Relaxed structures: SrMg2

The amount of Zr in SrMg2 was varied, by putting it in place of one Sr atom in cells of 36 and 12 atoms. In each cell the atoms and the lattice relaxed.

Zr substituting for Sr in SrMg2 (P63/mmc), 8.33% Zr, relaxed in PBE (VASP):
{"group": "R3", "cell": {"a": 11.074, "c": 30.939}, "sites": [["Mg", "9b", 0.0004, 0.6691, 0.5005], ["Mg", "9b", 0.0011, 0.8335, 0.9167], ["Mg", "9b", 0.0117, 0.6669, 0.3338], ["Mg", "9b", 0.0119, 0.5055, 0.4146], ["Mg", "9b", 0.1609, 0.1608, 0.5875], ["Mg", "9b", 0.1642, 0.8307, 0.083], ["Mg", "9b", 0.1664, 0.6675, 0.9167], ["Mg", "9b", 0.171, 0.3446, 0.4148], ["Sr", "3a", 0, 0, 0.0197], ["Sr", "3a", 0, 0, 0.1451], ["Sr", "3a", 0, 0, 0.353], ["Sr", "3a", 0, 0, 0.4792], ["Sr", "3a", 0, 0, 0.8103], ["Sr", "9b", 0.0002, 0.3268, 0.6477], ["Sr", "9b", 0.0003, 0.3327, 0.5202], ["Zr", "3a", 0, 0, 0.6861]]}

Zr substituting for Sr in SrMg2 (P63/mmc), 8.33% Zr, relaxed in LDA (SIESTA):
{"group": "R3", "cell": {"a": 10.795, "c": 30.166}, "sites": [["Mg", "9b", 0.0005, 0.6692, 0.5005], ["Mg", "9b", 0.0015, 0.8335, 0.9167], ["Mg", "9b", 0.0106, 0.667, 0.3337], ["Mg", "9b", 0.0117, 0.5058, 0.4148], ["Mg", "9b", 0.1613, 0.161, 0.5872], ["Mg", "9b", 0.1642, 0.8307, 0.083], ["Mg", "9b", 0.1663, 0.6677, 0.9167], ["Mg", "9b", 0.1712, 0.3445, 0.4149], ["Sr", "3a", 0, 0, 0.0195], ["Sr", "3a", 0, 0, 0.1451], ["Sr", "3a", 0, 0, 0.3528], ["Sr", "3a", 0, 0, 0.479], ["Sr", "3a", 0, 0, 0.8103], ["Sr", "9b", 0.0003, 0.3327, 0.5201], ["Sr", "9b", 0.0003, 0.3261, 0.648], ["Zr", "3a", 0, 0, 0.6867]]}

Zr substituting for Sr in SrMg2 (P63/mmc), 25% Zr, relaxed in PBE (VASP):
12
Lattice="6.2737 0 0 -3.1368 5.4332 0 0 0 10.0763" pbc="T T T"
Sr 3.137 1.811 0.501
Mg 0 1.869 2.382
Mg -1.518 4.498 2.382
Mg 1.518 4.498 2.382
Sr 3.137 1.811 4.412
Mg 0 0 4.968
Sr 0 3.622 5.849
Mg 1.568 0.905 7.669
Mg 4.705 0.905 7.669
Mg 3.137 3.622 7.669
Zr 0 3.622 9.56
Mg 0 0 10.054

Zr substituting for Sr in SrMg2 (P63/mmc), 25% Zr, relaxed in PBEsol (GPAW):
12
Lattice="6.2158 0 0 -3.1079 5.3831 0 0 0 9.9835" pbc="T T T"
Sr 3.108 1.794 0.495
Mg 0 1.853 2.36
Mg -1.503 4.457 2.36
Mg 1.503 4.457 2.36
Sr 3.108 1.794 4.37
Mg 0 0 4.925
Sr 0 3.589 5.797
Mg 1.556 0.898 7.6
Mg 4.66 0.898 7.6
Mg 3.108 3.587 7.6
Zr 0 3.589 9.466
Mg 0 0 9.961

Zr substituting for Sr in SrMg2 (P63/mmc), 25% Zr, relaxed in LDA (SIESTA):
12
Lattice="6.1155 0 0 -3.0578 5.2962 0 0 0 9.8374" pbc="T T T"
Sr 3.058 1.765 0.471
Mg 0 1.819 2.338
Mg -1.483 4.387 2.338
Mg 1.483 4.387 2.338
Sr 3.058 1.765 4.31
Mg 0 0 4.855
Sr 0 3.531 5.723
Mg 1.53 0.883 7.478
Mg 4.586 0.883 7.478
Mg 3.058 3.53 7.478
Zr 0 3.531 9.322
Mg 0 0 9.815
